Relaxed structures: Li3OCl

In Li3OCl, every Cl atom was replaced by F or Br. Each began in the structure of Li3OCl, and the atoms and the lattice relaxed within its symmetry.

Li3OF (Pm-3m), unstable to distortion according to a learned potential, relaxed in PBEsol (Quantum ESPRESSO):
{"group": "Pm-3m", "cell": {"a": 3.648}, "sites": [["F", "1a", 0, 0, 0], ["Li", "3c", 0, 0.5, 0.5], ["O", "1b", 0.5, 0.5, 0.5]]}

Li3OBr (Pm-3m), relaxed in PBEsol (Quantum ESPRESSO):
{"group": "Pm-3m", "cell": {"a": 3.936}, "sites": [["Br", "1a", 0, 0, 0], ["Li", "3c", 0, 0.5, 0.5], ["O", "1b", 0.5, 0.5, 0.5]]}

Li3OBr (Pm-3m), held on the lattice of Li3OCl, relaxed in PBEsol (Quantum ESPRESSO):
{"group": "Pm-3m", "cell": {"a": 3.84}, "sites": [["Br", "1a", 0, 0, 0], ["Li", "3c", 0, 0.5, 0.5], ["O", "1b", 0.5, 0.5, 0.5]]}
